Relaxed structures: Ru

Films of Ru with (11-20) faces were cut to different thicknesses. Each has the bulk's composition, and bare surfaces. The in-plane lattice was held at the bulk's, and all atoms relaxed.

The (11-20) surface of Ru (R-3m), 4.0 Å film, relaxed in r2SCAN:
9
Lattice="6.6196 -0.0007 0 -1.1 4.5435 0 0 0 15.688" pbc="T T F"
Ru 1.91 1.372 6.613
Ru -0.55 2.272 6.643
Ru 3.609 3.171 6.613
Ru 0 0 7.844
Ru 4.226 0.905 7.844
Ru 1.293 3.638 7.844
Ru -0.55 2.272 9.045
Ru 1.91 1.372 9.075
Ru 3.609 3.171 9.075

The (11-20) surface of Ru (R-3m), 4.0 Å film, relaxed in PBEsol:
9
Lattice="6.5929 0 0 -1.0951 4.5234 0 0 0 15.688" pbc="T T F"
Ru 1.903 1.347 6.617
Ru -0.548 2.262 6.644
Ru 3.595 3.177 6.617
Ru 0 0 7.844
Ru 4.199 0.919 7.844
Ru 1.298 3.605 7.844
Ru -0.548 2.262 9.044
Ru 1.903 1.347 9.071
Ru 3.595 3.177 9.071

The (11-20) surface of Ru (R-3m), 5.4 Å film, relaxed in r2SCAN:
12
Lattice="6.6196 -0.0007 0 -1.1 4.5435 0 0 0 17.0315" pbc="T T F"
Ru 1.88 1.347 6.616
Ru 3.64 3.196 6.616
Ru -0.55 2.272 6.72
Ru 0 0 7.76
Ru 4.153 0.962 7.833
Ru 1.367 3.581 7.833
Ru 1.917 1.309 9.198
Ru 3.603 3.233 9.198
Ru -0.55 2.272 9.271
Ru 0 0 10.311
Ru 4.19 0.925 10.415
Ru 1.33 3.618 10.415

The (11-20) surface of Ru (R-3m), 5.4 Å film, relaxed in PBEsol:
12
Lattice="6.5929 0 0 -1.0951 4.5234 0 0 0 17.0315" pbc="T T F"
Ru 1.877 1.333 6.618
Ru 3.621 3.19 6.618
Ru -0.548 2.262 6.716
Ru 0 0 7.774
Ru 4.137 0.961 7.839
Ru 1.36 3.562 7.839
Ru 1.908 1.301 9.193
Ru 3.59 3.223 9.192
Ru -0.548 2.262 9.257
Ru 0 0 10.315
Ru 4.169 0.928 10.414
Ru 1.329 3.595 10.414

The (11-20) surface of Ru (R-3m), 6.7 Å film, relaxed in r2SCAN:
15
Lattice="6.6196 -0.0007 0 -1.1 4.5435 0 0 0 18.375" pbc="T T F"
Ru 1.917 1.321 6.589
Ru 3.603 3.222 6.589
Ru -0.55 2.272 6.663
Ru 4.18 0.958 7.82
Ru 1.34 3.585 7.82
Ru 0 0 7.865
Ru 1.961 1.267 9.187
Ru -0.55 2.272 9.187
Ru 3.559 3.276 9.187
Ru 0 0 10.51
Ru 4.18 0.958 10.555
Ru 1.34 3.585 10.555
Ru -0.55 2.272 11.712
Ru 1.917 1.321 11.786
Ru 3.603 3.222 11.786

The (11-20) surface of Ru (R-3m), 6.7 Å film, relaxed in PBEsol:
15
Lattice="6.5929 0 0 -1.0951 4.5234 0 0 0 18.375" pbc="T T F"
Ru 1.908 1.303 6.6
Ru 3.589 3.221 6.6
Ru -0.548 2.262 6.669
Ru 4.159 0.961 7.828
Ru 1.339 3.562 7.828
Ru 0 0 7.869
Ru 1.948 1.261 9.187
Ru -0.548 2.262 9.187
Ru 3.55 3.262 9.188
Ru 0 0 10.506
Ru 4.159 0.961 10.547
Ru 1.339 3.562 10.547
Ru -0.548 2.262 11.706
Ru 1.908 1.303 11.775
Ru 3.589 3.221 11.775
